Crystal record: SrRuO3 (P63mc)

The starting structure is a calculated one from the Alexandria database (agm002364022).

Method
r2SCAN: meta-GGA DFT (our DFT code), gave the structure
HSE06: hybrid DFT (our DFT code), relaxed for itself
PBEsol: plane-wave DFT (our DFT code), relaxed for itself

Computing times, on virtual CPUs of a shared AMD EPYC server
Method | k-points | One run
r2SCAN (our DFT code) | 7×7×6 | 39 s on 1 CPU
r2SCAN (VASP) | 7×7×6 | not given
PBEsol (our DFT code) | 7×7×6 | 29 s on 1 CPU
r2SCAN (our DFT code, second run) | 7×7×6 | 26 s on 1 CPU
HSE06 (our DFT code) | 7×7×6 | 49 s on 6 CPUs
PBEsol+DMFT (w2dynamics) | 8×8×8 | not given
One run is the wall time to compute the 10-atom cell from scratch, at fixed geometry with those k-points, plus any analysis of its bands, orbitals and charges, which differs between methods. DMFT's k-points and times are for primitive cells, which can have fewer atoms, and one run covers its bands and all the iterations of its loop.

A machine-learned potential finds that this structure, once disturbed, distorts and gains at least 54 meV per atom. HSE06 tends to make a metal's bands too wide and its moments too large, so a GGA is often nearer to measurement. The density of states is a broadened average over interpolated bands, and can be 20% or more from the value at the Fermi level itself. The k-mesh alone can make changes of about 3% in the density of states, so its trend here is hardly resolved.

Structure
data_SrRuO3
_symmetry_space_group_name_H-M 'P63mc'
_symmetry_Int_Tables_number 186
_cell_length_a 5.554
_cell_length_b 5.554
_cell_length_c 5.076
_cell_angle_alpha 90
_cell_angle_beta 90
_cell_angle_gamma 120
loop_
_atom_site_label
_atom_site_fract_x
_atom_site_fract_y
_atom_site_fract_z
O1 0.1594 0.3188 0.3664
Sr1 0.6667 0.3333 0.4852
Ru1 0 0 0.12

Properties
Property | Method and value
Formation energy (eV/atom) | r2SCAN gives −1.938, HSE06 gives −1.704, PBEsol gives −1.833
Volume per atom (Å³) | r2SCAN gives 13.56, HSE06 gives 13.64, PBEsol gives 13.35
Bulk modulus (GPa) | PBEsol gives 70
Density of states at E_F (states/eV per atom) | r2SCAN gives 0.65, HSE06 gives 0.45, PBEsol gives 0.65
Shear modulus (GPa) | PBEsol gives 21
Highest phonon at Γ (cm⁻¹) | PBEsol gives 686

It has no band gap in r2SCAN, and the states at the Fermi level are mainly Ru d and O p. It has none in HSE06 either. Dynamical mean-field theory (PBEsol+DMFT in w2dynamics; U = 4.8 eV and J = 0.62 eV on Ru d; a static U of 8 eV on O p) describes the paramagnet at 600 K. Such results depend on U and J, and some true Mott insulators stay metals. The paramagnet is a metal whose quasiparticles are damped, so its mass enhancement is rough. It has a mass enhancement of 1.8 and unscreened d moments of up to 0.7 μB.

Experiment
A sample of this composition has been made, with a cell that fits Pnma (Kunkemöller et al., 2016).

Stability
At 0 K, PBEsol finds it unstable, with imaginary vibration at the zone centre (down to 110i cm⁻¹).